Orthorhombic Ir2NbVO8 from first principles

Ir2NbVO8 was modelled from RuNbO4 (Cmmm; itself made from RuO2 by substitution) by replacing 50% of the Nb by V in an ordered pattern, then replacing Ru by Ir.

The geometry is from PBEsol (VASP, 520 eV cutoff) under symmetry constraints. Values from the machine-learned potential CHGNet 0.3.0 and r2SCAN (our DFT code) follow a separate relaxation.

Computing times, on virtual CPUs of a shared Intel Xeon (Granite Rapids) server
Method | k-points | One run
PBEsol (VASP) | 7×7×7 | not given
r2SCAN (our DFT code) | 7×7×7 | 3.5 min on 2 CPUs
CHGNet 0.3.0 | n/a | under 1 s on 1 CPU
One run is the wall time to compute the 12-atom cell from scratch, at fixed geometry with those k-points, plus any analysis of its bands, orbitals and charges, which differs between methods.

PBEsol often misses the gap of magnetic compounds like this one. The density of states is a broadened average over interpolated bands, and can be 20% or more from the value at the Fermi level itself. The spins were started parallel, and another order may lie lower.

The crystal is orthorhombic, Immm (No. 71), with a = 6.137 Å, b = 6.452 Å, c = 6.488 Å. Its sites are O 8m (0.247, 0, 0.193), 4h (0, 0.194, 1/2), 4g (0, 0.298, 0); V 2a (0, 0, 0); Nb 2b (1/2, 0, 0); Ir 4f (0.248, 1/2, 0).

Property | PBEsol | CHGNet 0.3.0 | r2SCAN
Formation energy (eV/atom) | −1.736 | n/a | −1.855
Spin moment per atom (μB) | 0.07 | n/a | 0.05
Volume per atom (Å³) | 10.70 | 11.34 | 10.79
Bulk modulus (GPa) | n/a | 198 | n/a
Density of states within 0.4 eV of E_F (states/eV per atom) | 0.41 | n/a | 0.30

It has no band gap in PBEsol, and the states at the Fermi level are mainly Ir d, V d and O p. The hybrid HSE06 in our DFT code has no result, as its electronic state failed the program's own checks.

At 0 K, CHGNet 0.3.0 finds no imaginary vibration at the zone centre.